Relaxed structures: Hf3Zr3NbN8

One point defect at a time was put into Hf3Zr3NbN8: Zr vacancy; Hf interstitial. The perfect cell has 30 atoms. Its lattice was held, and the atoms relaxed.

Hf3Zr3NbN8 (R-3m), relaxed in r2SCAN:
{"group": "R-3m", "cell": {"a": 6.372, "c": 15.666}, "sites": [["Hf", "9d", 0, 0.5, 0.5], ["N", "6c", 0, 0, 0.247], ["N", "18h", 0.0113, 0.5056, 0.2446], ["Nb", "3b", 0, 0, 0.5], ["Zr", "9e", 0, 0.5, 0]]}

A neutral Zr vacancy in Hf3Zr3NbN8 (R-3m), 30-atom cell, relaxed in r2SCAN:
{"group": "C2/m", "cell": {"a": 11.036, "b": 6.372, "c": 11.073, "beta": 109.4}, "sites": [["Hf", "4i", 0.2404, 0, 0.2401], ["Hf", "8j", 0.003, 0.248, 0.7428], ["N", "4i", 0.1233, 0.5, 0.8701], ["N", "4i", 0.1259, 0, 0.3688], ["N", "4i", 0.1268, 0.5, 0.3703], ["N", "4i", 0.1299, 0, 0.8642], ["N", "8j", 0.1258, 0.263, 0.1316], ["N", "8j", 0.1457, 0.2477, 0.6442], ["Nb", "4i", 0.2444, 0, 0.7412], ["Zr", "2b", 0, 0.5, 0], ["Zr", "4e", 0.25, 0.25, 0], ["Zr", "4f", 0.25, 0.25, 0.5]]}

A neutral Zr vacancy in Hf3Zr3NbN8 (R-3m), 30-atom cell, relaxed in PBEsol:
{"group": "C2/m", "cell": {"a": 10.968, "b": 6.332, "c": 10.999, "beta": 109.41}, "sites": [["Hf", "4i", 0.2415, 0, 0.2412], ["Hf", "8j", 0.0028, 0.2479, 0.7434], ["N", "4i", 0.1235, 0.5, 0.8707], ["N", "4i", 0.126, 0, 0.3699], ["N", "4i", 0.1269, 0.5, 0.3708], ["N", "4i", 0.1297, 0, 0.8655], ["N", "8j", 0.1259, 0.2623, 0.131], ["N", "8j", 0.1444, 0.2473, 0.6428], ["Nb", "4i", 0.2447, 0, 0.7415], ["Zr", "2b", 0, 0.5, 0], ["Zr", "4e", 0.25, 0.25, 0], ["Zr", "4f", 0.25, 0.25, 0.5]]}

A neutral Hf interstitial in Hf3Zr3NbN8 (R-3m), 30-atom cell, relaxed in r2SCAN:
{"group": "R-3m", "cell": {"a": 6.372, "c": 31.331}, "sites": [["Hf", "3a", 0, 0, 0], ["Hf", "18h", 0.0067, 0.5034, 0.2475], ["N", "6c", 0, 0, 0.124], ["N", "6c", 0, 0, 0.3773], ["N", "18h", 0.0137, 0.5068, 0.8777], ["N", "18h", 0.0143, 0.5071, 0.6241], ["Nb", "6c", 0, 0, 0.256], ["Zr", "9d", 0, 0.5, 0.5], ["Zr", "9e", 0, 0.5, 0]]}

A neutral Hf interstitial in Hf3Zr3NbN8 (R-3m), 30-atom cell, relaxed in PBEsol:
{"group": "R-3m", "cell": {"a": 6.332, "c": 31.121}, "sites": [["Hf", "3a", 0, 0, 0], ["Hf", "18h", 0.0062, 0.5031, 0.2478], ["N", "6c", 0, 0, 0.1242], ["N", "6c", 0, 0, 0.3768], ["N", "18h", 0.011, 0.5055, 0.6241], ["N", "18h", 0.0134, 0.5067, 0.8773], ["Nb", "6c", 0, 0, 0.2549], ["Zr", "9d", 0, 0.5, 0.5], ["Zr", "9e", 0, 0.5, 0]]}
